Relaxed structures: Sr3Mg2

Films of Sr3Mg2 were cut with (110) or (101) faces. Each has the bulk's composition, and bare surfaces. The in-plane lattice was held at the bulk's, and all atoms relaxed.

Sr3Mg2 (P4/mmm), relaxed in r2SCAN+SOC (our DFT code):
{"group": "P4/mmm", "cell": {"a": 4.237, "c": 22.847}, "sites": [["Mg", "2h", 0.5, 0.5, 0.0905], ["Mg", "2h", 0.5, 0.5, 0.2713], ["Sr", "1a", 0, 0, 0], ["Sr", "1d", 0.5, 0.5, 0.5], ["Sr", "2g", 0, 0, 0.1811], ["Sr", "2g", 0, 0, 0.3622]]}

Sr3Mg2 (P4/mmm), relaxed in AM05 (SIESTA):
{"group": "P4/mmm", "cell": {"a": 4.188, "c": 21.782}, "sites": [["Mg", "2h", 0.5, 0.5, 0.0932], ["Mg", "2h", 0.5, 0.5, 0.2809], ["Sr", "1a", 0, 0, 0], ["Sr", "1d", 0.5, 0.5, 0.5], ["Sr", "2g", 0, 0, 0.1872], ["Sr", "2g", 0, 0, 0.372]]}

The (110) surface of Sr3Mg2 (P4/mmm), 11.8 Å film, relaxed in r2SCAN (our DFT code):
40
Lattice="22.8487 0 0 0 5.9925 0 0 0 21.8418" pbc="T T F"
Sr 11.424 0 6.439
Sr 0 2.996 6.399
Sr 4.185 2.996 6.375
Sr 8.342 2.996 6.417
Sr 14.507 2.996 6.417
Sr 18.664 2.996 6.375
Mg 2.101 0 6.744
Mg 6.224 0 6.68
Mg 16.625 0 6.68
Mg 20.747 0 6.744
Mg 2.095 2.996 9.22
Mg 6.24 2.996 9.25
Mg 16.609 2.996 9.25
Mg 20.754 2.996 9.22
Sr 11.424 2.996 9.403
Sr 0 0 9.539
Sr 4.178 0 9.523
Sr 8.306 0 9.467
Sr 14.543 0 9.467
Sr 18.671 0 9.523
Sr 0 2.996 12.303
Sr 4.178 2.996 12.319
Sr 18.671 2.996 12.319
Sr 11.424 0 12.438
Sr 8.306 2.996 12.375
Sr 14.543 2.996 12.375
Mg 2.095 0 12.622
Mg 6.24 0 12.592
Mg 16.609 0 12.592
Mg 20.754 0 12.622
Mg 2.101 2.996 15.098
Mg 20.747 2.996 15.098
Mg 6.224 2.996 15.162
Mg 16.625 2.996 15.162
Sr 0 0 15.443
Sr 8.342 0 15.425
Sr 14.507 0 15.425
Sr 11.424 2.996 15.402
Sr 4.185 0 15.467
Sr 18.664 0 15.467

The (110) surface of Sr3Mg2 (P4/mmm), 11.8 Å film, relaxed in PBEsol (our DFT code):
40
Lattice="22.2842 0 0 0 5.894 0 0 0 21.8418" pbc="T T F"
Sr 11.142 0 6.51
Sr 0 2.947 6.479
Sr 4.109 2.947 6.457
Sr 8.188 2.947 6.486
Sr 14.096 2.947 6.486
Sr 18.176 2.947 6.457
Mg 6.119 0 6.745
Mg 16.165 0 6.745
Mg 2.065 0 6.804
Mg 20.219 0 6.804
Mg 2.052 2.947 9.278
Mg 6.145 2.947 9.3
Mg 16.139 2.947 9.3
Mg 20.232 2.947 9.278
Sr 11.142 2.947 9.424
Sr 4.115 0 9.535
Sr 8.18 0 9.485
Sr 14.104 0 9.485
Sr 18.169 0 9.535
Sr 0 0 9.553
Sr 0 2.947 12.289
Sr 4.115 2.947 12.307
Sr 18.169 2.947 12.307
Sr 11.142 0 12.418
Sr 8.18 2.947 12.357
Sr 14.104 2.947 12.357
Mg 6.145 0 12.542
Mg 16.139 0 12.542
Mg 2.052 0 12.564
Mg 20.232 0 12.564
Mg 2.065 2.947 15.038
Mg 20.219 2.947 15.038
Mg 6.119 2.947 15.097
Mg 16.165 2.947 15.097
Sr 11.142 2.947 15.332
Sr 0 0 15.363
Sr 4.109 0 15.385
Sr 8.188 0 15.355
Sr 14.096 0 15.355
Sr 18.176 0 15.385

The (110) surface of Sr3Mg2 (P4/mmm), 11.8 Å film, relaxed in r2SCAN+SOC (our DFT code):
40
Lattice="22.8465 0 0 0 5.9921 0 0 0 21.8418" pbc="T T F"
Sr 11.423 0 6.442
Sr 0 2.996 6.394
Sr 4.184 2.996 6.375
Sr 8.345 2.996 6.42
Sr 14.502 2.996 6.42
Sr 18.663 2.996 6.375
Mg 2.098 0 6.738
Mg 6.225 0 6.68
Mg 16.621 0 6.68
Mg 20.749 0 6.738
Mg 2.091 2.996 9.219
Mg 20.755 2.996 9.219
Mg 6.239 2.996 9.251
Mg 16.608 2.996 9.251
Sr 11.423 2.996 9.405
Sr 0 0 9.538
Sr 4.174 0 9.522
Sr 8.307 0 9.469
Sr 14.54 0 9.469
Sr 18.672 0 9.522
Sr 0 2.996 12.304
Sr 4.174 2.996 12.32
Sr 18.672 2.996 12.32
Sr 11.423 0 12.437
Sr 8.307 2.996 12.373
Sr 14.54 2.996 12.373
Mg 2.091 0 12.622
Mg 6.239 0 12.591
Mg 16.608 0 12.591
Mg 20.755 0 12.622
Mg 2.098 2.996 15.103
Mg 20.749 2.996 15.103
Mg 6.225 2.996 15.162
Mg 16.621 2.996 15.162
Sr 0 0 15.448
Sr 8.345 0 15.422
Sr 14.502 0 15.422
Sr 11.423 2.996 15.4
Sr 4.184 0 15.467
Sr 18.663 0 15.467

The (110) surface of Sr3Mg2 (P4/mmm), 11.8 Å film, relaxed in AM05 (SIESTA):
40
Lattice="21.7727 0 0 0 5.9238 0 0 0 21.8418" pbc="T T F"
Sr 10.886 0 6.431
Sr 8.181 2.962 6.509
Sr 13.591 2.962 6.509
Mg 6.208 0 6.616
Mg 15.565 0 6.616
Sr 0 2.962 6.611
Sr 4.134 2.962 6.589
Sr 17.639 2.962 6.589
Mg 2.069 0 6.712
Mg 19.704 0 6.712
Sr 8.197 0 9.425
Sr 13.575 0 9.425
Mg 2.068 2.962 9.416
Mg 6.227 2.962 9.393
Sr 10.886 2.962 9.419
Mg 15.546 2.962 9.393
Mg 19.705 2.962 9.416
Sr 0 0 9.496
Sr 4.163 0 9.475
Sr 17.61 0 9.475
Sr 0 2.962 12.346
Mg 2.068 0 12.426
Mg 6.227 0 12.449
Sr 10.886 0 12.423
Mg 15.546 0 12.449
Mg 19.705 0 12.426
Sr 4.163 2.962 12.367
Sr 8.197 2.962 12.417
Sr 13.575 2.962 12.417
Sr 17.61 2.962 12.367
Mg 2.069 2.962 15.129
Mg 19.704 2.962 15.129
Sr 0 0 15.231
Mg 6.208 2.962 15.225
Mg 15.565 2.962 15.225
Sr 4.134 0 15.253
Sr 8.181 0 15.333
Sr 13.591 0 15.333
Sr 17.639 0 15.253
Sr 10.886 2.962 15.411

The (101) surface of Sr3Mg2 (P4/mmm), 12.3 Å film, relaxed in r2SCAN (our DFT code):
30
Lattice="23.2383 0 0 0 4.2373 0 0 0 24.5511" pbc="T T F"
Sr 14.255 0 6.495
Mg 2.614 2.119 6.762
Sr 18.465 0 7.27
Mg 5.747 2.119 7.431
Sr 10.381 2.119 7.826
Sr 22.793 0 8.078
Mg 15.934 2.119 8.854
Sr 3.467 0 9.385
Mg 20.246 2.119 9.646
Sr 7.336 0 9.946
Sr 13.296 0 10.37
Mg 0.859 2.119 10.725
Sr 17.663 0 11.255
Mg 5.08 2.119 11.875
Sr 21.667 0 12.276
Sr 10.048 2.119 12.276
Mg 15.016 2.119 12.676
Sr 2.432 0 13.296
Mg 19.237 2.119 13.826
Sr 6.8 0 14.181
Sr 12.759 0 14.605
Mg 23.088 2.119 14.905
Sr 16.628 0 15.166
Mg 4.161 2.119 15.697
Sr 20.54 0 16.473
Sr 9.714 2.119 16.725
Mg 14.348 2.119 17.12
Sr 1.631 0 17.281
Mg 17.481 2.119 17.789
Sr 5.841 0 18.056

The (101) surface of Sr3Mg2 (P4/mmm), 12.3 Å film, relaxed in PBEsol (our DFT code):
30
Lattice="22.6705 0 0 0 4.1677 0 0 0 24.5511" pbc="T T F"
Sr 13.854 0 6.593
Mg 2.551 2.084 6.819
Sr 17.972 0 7.341
Mg 5.695 2.084 7.509
Sr 10.11 2.084 7.878
Sr 22.233 0 8.116
Mg 15.498 2.084 8.935
Sr 3.424 0 9.408
Mg 19.729 2.084 9.696
Sr 7.228 0 9.996
Sr 12.883 0 10.398
Mg 0.855 2.084 10.727
Sr 17.208 0 11.285
Mg 5.005 2.084 11.88
Sr 21.137 0 12.276
Sr 9.802 2.084 12.276
Mg 14.599 2.084 12.671
Sr 2.397 0 13.266
Mg 18.75 2.084 13.824
Sr 6.722 0 14.153
Sr 12.377 0 14.555
Mg 22.546 2.084 14.855
Sr 16.18 0 15.143
Mg 4.106 2.084 15.616
Sr 20.042 0 16.435
Sr 9.494 2.084 16.673
Mg 13.909 2.084 17.042
Sr 1.632 0 17.21
Mg 17.054 2.084 17.732
Sr 5.751 0 17.958

The (101) surface of Sr3Mg2 (P4/mmm), 12.3 Å film, relaxed in r2SCAN+SOC (our DFT code):
30
Lattice="23.236 0 0 0 4.237 0 0 0 24.5511" pbc="T T F"
Sr 14.252 0 6.494
Mg 2.608 2.119 6.76
Sr 18.463 0 7.269
Mg 5.743 2.119 7.429
Sr 10.389 2.119 7.829
Sr 22.789 0 8.074
Mg 15.934 2.119 8.854
Sr 3.465 0 9.381
Mg 20.244 2.119 9.646
Sr 7.337 0 9.942
Sr 13.296 0 10.372
Mg 0.858 2.119 10.722
Sr 17.661 0 11.256
Mg 5.077 2.119 11.87
Sr 21.665 0 12.276
Sr 10.047 2.119 12.276
Mg 15.016 2.119 12.681
Sr 2.433 0 13.295
Mg 19.236 2.119 13.829
Sr 6.797 0 14.179
Sr 12.756 0 14.609
Mg 23.085 2.119 14.905
Sr 16.628 0 15.17
Mg 4.16 2.119 15.697
Sr 20.54 0 16.478
Sr 9.704 2.119 16.722
Mg 14.351 2.119 17.122
Sr 1.63 0 17.282
Mg 17.485 2.119 17.791
Sr 5.841 0 18.057

The (101) surface of Sr3Mg2 (P4/mmm), 12.3 Å film, relaxed in AM05 (SIESTA):
30
Lattice="22.1719 0 0 0 4.1887 0 0 0 24.5511" pbc="T T F"
Sr 13.457 0 6.487
Mg 2.565 2.094 6.828
Sr 17.508 0 7.379
Mg 5.778 2.094 7.452
Sr 9.965 2.094 7.65
Sr 21.792 0 8.218
Mg 14.978 2.094 8.887
Sr 3.515 0 9.4
Mg 19.2 2.094 9.745
Sr 7.34 0 9.892
Sr 12.38 0 10.292
Mg 0.944 2.094 10.802
Sr 16.632 0 11.281
Mg 5.186 2.094 11.875
Sr 20.673 0 12.276
Sr 9.587 2.094 12.276
Mg 13.987 2.094 12.676
Sr 2.542 0 13.27
Mg 18.229 2.094 13.749
Sr 6.794 0 14.259
Sr 11.833 0 14.659
Mg 22.145 2.094 14.806
Sr 15.659 0 15.151
Mg 4.195 2.094 15.664
Sr 19.553 0 16.333
Sr 9.208 2.094 16.901
Mg 13.395 2.094 17.099
Sr 1.666 0 17.172
Mg 16.608 2.094 17.723
Sr 5.716 0 18.064
